Relaxed structures: Ba2HfFeO6

In Ba2HfFeO6, every Ba atom was replaced by Ca or Sr. Each began in the structure of Ba2HfFeO6, and the atoms and the lattice relaxed within its symmetry.

Ba2HfFeO6 (Fm-3m), spin-polarized, relaxed in rMS-RPBEl (VASP):
{"group": "Fm-3m", "cell": {"a": 8.062}, "sites": [["Ba", "8c", 0.25, 0.25, 0.25], ["Fe", "4a", 0, 0, 0], ["Hf", "4b", 0, 0, 0.5], ["O", "24e", 0, 0, 0.2409]]}

Ca2HfFeO6 (Fm-3m), spin-polarized, unstable to distortion according to a learned potential, relaxed in rMS-RPBEl (VASP):
{"group": "Fm-3m", "cell": {"a": 7.805}, "sites": [["Ca", "8c", 0.25, 0.25, 0.25], ["Fe", "4a", 0, 0, 0], ["Hf", "4b", 0, 0, 0.5], ["O", "24e", 0, 0, 0.2395]]}

Sr2HfFeO6 (Fm-3m), spin-polarized, unstable to distortion according to a learned potential, relaxed in PBEsol (VASP):
{"group": "Fm-3m", "cell": {"a": 7.812}, "sites": [["Fe", "4a", 0, 0, 0], ["Hf", "4b", 0, 0, 0.5], ["O", "24e", 0, 0, 0.2393], ["Sr", "8c", 0.25, 0.25, 0.25]]}

Sr2HfFeO6 (Fm-3m), spin-polarized, unstable to distortion according to a learned potential, relaxed in rMS-RPBEl (VASP):
{"group": "Fm-3m", "cell": {"a": 7.913}, "sites": [["Fe", "4a", 0, 0, 0], ["Hf", "4b", 0, 0, 0.5], ["O", "24e", 0, 0, 0.2401], ["Sr", "8c", 0.25, 0.25, 0.25]]}

Ca2HfFeO6 (Fm-3m), held on the lattice of Ba2HfFeO6, spin-polarized, relaxed in PBEsol (VASP):
{"group": "Fm-3m", "cell": {"a": 7.958}, "sites": [["Ca", "8c", 0.25, 0.25, 0.25], ["Fe", "4a", 0, 0, 0], ["Hf", "4b", 0, 0, 0.5], ["O", "24e", 0, 0, 0.2395]]}

Ca2HfFeO6 (Fm-3m), held on the lattice of Ba2HfFeO6, spin-polarized, relaxed in rMS-RPBEl (VASP):
{"group": "Fm-3m", "cell": {"a": 8.063}, "sites": [["Ca", "8c", 0.25, 0.25, 0.25], ["Fe", "4a", 0, 0, 0], ["Hf", "4b", 0, 0, 0.5], ["O", "24e", 0, 0, 0.2405]]}
